Tetragonal BaSrInTaO6 from first principles

BaSrInTaO6 was built from Ba2InVO6 (P4/mmm; itself made from BaSnO3 by substitution) by replacing V by Ta, then replacing 50% of the Ba by Sr in an ordered pattern.

How was it computed?
Structure relaxed by PBE in the program VASP. Also run on that structure: the hybrid HSE06@PBE (GPAW). Relaxed separately: the machine-learned potential MACE-MPA-0.

Computing times, on virtual CPUs of a shared server
Method | k-points | One run
PBE (VASP) | 3×3×3 | not given
revTPSS (VASP) | 3×3×3 | not given
HSE06@PBE (GPAW) | 2×2×2 | 5.5 min on 6 CPUs
MACE-MPA-0 | n/a | under 1 s on 1 CPU
One run is the wall time to compute the 20-atom cell from scratch, at fixed geometry with those k-points, plus any analysis of its bands, orbitals and charges, which differs between methods.

A machine-learned potential finds that this structure, once disturbed, distorts and gains at least 18 meV per atom.

Where are the atoms?
The crystal is tetragonal (I4/mmm). Its primitive cell in POSCAR format:
BaSrInTaO6
1.0
-4.1423 4.1423 0
-4.1423 -4.1423 0
4.1423 0 8.4813
O Ta In Sr Ba
12 2 2 2 2
Direct
0.7501 0.7499 0
0.2499 0.2501 0
0.2499 0.7499 0
0.7501 0.2501 0
0.1151 0.1151 0.2302
0.6151 0.6151 0.2302
0 0 0.5
0.5 0.5 0.5
0.5 0 0.5
0 0.5 0.5
0.3849 0.3849 0.7698
0.8849 0.8849 0.7698
0 0 0
0.5 0.5 0
0.25 0.25 0.5
0.75 0.75 0.5
0.1424 0.6424 0.2848
0.8576 0.3576 0.7152
0.632 0.132 0.264
0.368 0.868 0.736

What does the calculation predict?
Method | Band gap (eV) | Formation energy (eV/atom) | Volume per atom (Å³) | Bulk modulus (GPa)
PBE | 0.87 | −2.598 | 14.55 | n/a
HSE06@PBE | 2.53 | n/a | n/a | n/a
MACE-MPA-0 | n/a | −2.757 | 14.57 | 142

In PBE the gap is direct in this ordered cell; the valence edge is mainly O p and In d; the conduction edge is mainly Ta d.

What is known of its stability?
At 0 K, MACE-MPA-0 finds it unstable, with imaginary vibration at the zone centre (down to 145i cm⁻¹).